Relaxed structures: BiTe

Biaxial strain was applied to BiTe in the (110) plane. Positive strain is tensile. The atoms and the rest of the lattice relaxed, so that the only stress is the imposed one.

BiTe (Fm-3m), +0.5% biaxial strain in the (110) plane, relaxed in PBE:
{"group": "Immm", "cell": {"a": 4.564, "b": 4.623, "c": 6.538}, "sites": [["Bi", "2a", 0, 0, 0], ["Te", "2c", 0, 0, 0.5]]}

BiTe (Fm-3m), +1% biaxial strain in the (110) plane, relaxed in PBE:
{"group": "Immm", "cell": {"a": 4.531, "b": 4.646, "c": 6.57}, "sites": [["Bi", "2a", 0, 0, 0], ["Te", "2c", 0, 0, 0.5]]}

BiTe (Fm-3m), +1.5% biaxial strain in the (110) plane, relaxed in PBE:
{"group": "Immm", "cell": {"a": 4.5, "b": 4.669, "c": 6.603}, "sites": [["Bi", "2a", 0, 0, 0], ["Te", "2c", 0, 0, 0.5]]}

BiTe (Fm-3m), +1.5% biaxial strain in the (110) plane, other dimensions held, relaxed in PBE:
{"group": "Immm", "cell": {"a": 4.6, "b": 4.669, "c": 6.603}, "sites": [["Bi", "2a", 0, 0, 0], ["Te", "2c", 0, 0, 0.5]]}
